Pb2Ge3Si3 (Amm2)

This crystal was built from Sn2Ge3Si3 (Amm2; itself made from Si by substitution) by replacing Sn by Pb.

Method
We optimised the atoms and lattice with plane-wave r2SCAN in our DFT code, keeping the symmetry. For comparison we relaxed it with PBEsol (our DFT code), the machine-learned potential SevenNet-0 and the hybrid HISS (our DFT code).

Computing times, on virtual CPUs of a shared AMD EPYC server
Method | k-points | One run
r2SCAN (our DFT code) | 9×6×6 | 92 s on 1 CPU
PBEsol (our DFT code) | 9×6×6 | 58 s on 1 CPU
SCAN (VASP) | 9×6×6 | not given
mBEEF (VASP) | 9×6×6 | not given
HSE06 (our DFT code) | 9×6×6 | 71 s on 8 CPUs
HISS (our DFT code) | 9×6×6 | 65 s on 8 CPUs
SevenNet-0 | n/a | under 1 s on 1 CPU
One run is the wall time to compute the 8-atom cell from scratch, at fixed geometry with those k-points, plus any analysis of its bands, orbitals and charges, which differs between methods.

HISS is a doubly range-separated hybrid on PBE, with exact exchange only at middle range. The density of states is a broadened average over interpolated bands, and can be 20% or more from the value at the Fermi level itself.

Structure
The crystal is orthorhombic (Amm2). Its primitive cell in POSCAR format:
Pb2Ge3Si3
1.0
4.1624 0 0
0 4.142 5.9608
0 -4.142 5.9608
Si Ge Pb
3 3 2
Direct
0.5 0.1127 0.6125
0 0.1379 0.1379
0.5 0.6125 0.1127
0.5 0.2497 0.2497
0 0.6377 0.6377
0.5 0.7526 0.7526
0 0.2456 0.7512
0 0.7512 0.2456

Properties
Property | r2SCAN | PBEsol | SevenNet-0 | HISS
Formation energy (eV/atom) | 0.251 | 0.270 | 0.297 | n/a
Volume per atom (Å³) | 25.69 | 25.54 | 27.11 | 25.04
Bulk modulus (GPa) | n/a | 58 | 52 | n/a
Density of states within 0.4 eV of E_F (states/eV per atom) | 0.06 | 0.10 | n/a | n/a
Shear modulus (GPa) | n/a | 34 | 12 | n/a
Debye temperature from elasticity (K) | n/a | 272 | 165 | n/a

It has no band gap in r2SCAN.

Stability
At 0 K, r2SCAN finds no imaginary vibration at the zone centre. In r2SCAN it is unstable against its elements.